Relaxed structures: CoAg2Cu

Films of CoAg2Cu with (110) faces were cut to different thicknesses. Each has the bulk's composition, and bare surfaces. The in-plane lattice was held at the bulk's, and all atoms relaxed.

The (110) surface of CoAg2Cu (P4mm), 3.8 Å film, spin-polarized, relaxed in PBEsol (Quantum ESPRESSO):
8
Lattice="7.5255 0 0 0 3.8337 0 0 0 14.9208" pbc="T T F"
Ag 5.758 0 6.401
Ag 3.717 1.917 6.4
Cu 0.031 1.917 6.585
Co 1.783 0 6.822
Co 1.783 1.917 8.099
Cu 0.031 0 8.336
Ag 3.717 0 8.521
Ag 5.758 1.917 8.52

The (110) surface of CoAg2Cu (P4mm), 5.8 Å film, spin-polarized, relaxed in PBEsol (Quantum ESPRESSO):
12
Lattice="7.5255 0 0 0 3.8337 0 0 0 16.8417" pbc="T T F"
Ag 5.815 0 6.314
Ag 3.576 1.917 6.378
Cu 0.17 1.917 6.672
Co 1.737 0 6.969
Ag 3.845 0 8.421
Cu 7.415 0 8.421
Co 1.825 1.917 8.421
Ag 5.709 1.917 8.421
Co 1.737 0 9.873
Cu 0.17 1.917 10.17
Ag 5.815 0 10.527
Ag 3.576 1.917 10.464

The (110) surface of CoAg2Cu (P4mm), 7.7 Å film, spin-polarized, relaxed in PBEsol (Quantum ESPRESSO):
16
Lattice="7.5255 0 0 0 3.8337 0 0 0 18.7626" pbc="T T F"
Ag 5.858 0 6.313
Ag 3.563 1.917 6.374
Cu 0.18 1.917 6.655
Co 1.698 0 6.949
Ag 5.725 1.917 8.314
Ag 3.748 0 8.395
Co 1.779 1.917 8.407
Cu 0.025 0 8.548
Cu 0.025 1.917 10.214
Co 1.779 0 10.356
Ag 5.725 0 10.448
Ag 3.748 1.917 10.367
Co 1.698 1.917 11.814
Cu 0.18 0 12.108
Ag 3.563 0 12.389
Ag 5.858 1.917 12.449
